Computed properties of MnCuCoNi5 (Pmmm)

This crystal was derived from MnPtPdNi5 (Pmmm; itself made from MnNi3 by substitution) by replacing Pd by Co, then replacing Pt by Cu.

Method
The geometry is from PBEsol (VASP, 500 eV cutoff) under symmetry constraints. Single-point runs followed with r2SCAN (VASP). Values from the machine-learned potential SevenNet-0 follow a separate relaxation.

Computing times, on virtual CPUs of a shared server
Method | k-points | One run
PBEsol (VASP) | 10×7×7 | 2.6 min on 8 CPUs
r2SCAN (VASP) | 10×7×7 | 4.4 min on 12 CPUs
SevenNet-0 | n/a | under 1 s on 1 CPU
One run is the wall time to compute the 8-atom cell from scratch, at fixed geometry with those k-points, plus any analysis of its bands, orbitals and charges, which differs between methods.

The density of states is a broadened average over interpolated bands, and can be 20% or more from the value at the Fermi level itself. The formation energy's elemental references include antiferromagnetic fcc Mn. The spins were started parallel, and another order may lie lower.

Structure
The crystal is orthorhombic (Pmmm). Its primitive cell in JSON:
{"lattice_angstrom": [[3.4963, 0.0, 0.0], [0.0, 4.9498, 0.0], [0.0, 0.0, 4.9294]], "species": ["Mn", "Ni", "Ni", "Ni", "Ni", "Ni", "Co", "Cu"], "fractional": [[0.0, 0.5, 0.5], [0.5, 0.25, 0.7513], [0.5, 0.25, 0.2487], [0.0, 0.0, 0.5], [0.5, 0.75, 0.2487], [0.5, 0.75, 0.7513], [0.0, 0.5, 0.0], [0.0, 0.0, 0.0]]}

Stability
At 0 K, SevenNet-0 finds no imaginary vibration in a supercell of 64 atoms.

Properties
Property | Method and value
Formation energy (eV/atom) | PBEsol gives 0.000, SevenNet-0 gives 0.029
Spin moment per atom (μB) | PBEsol gives 0.86, r2SCAN gives 1.03
Volume per atom (Å³) | PBEsol gives 10.66, SevenNet-0 gives 11.10
Bulk modulus (GPa) | SevenNet-0 gives 148
Density of states at E_F (states/eV per atom) | PBEsol gives 1.09, r2SCAN gives 0.67

It has no band gap in PBEsol.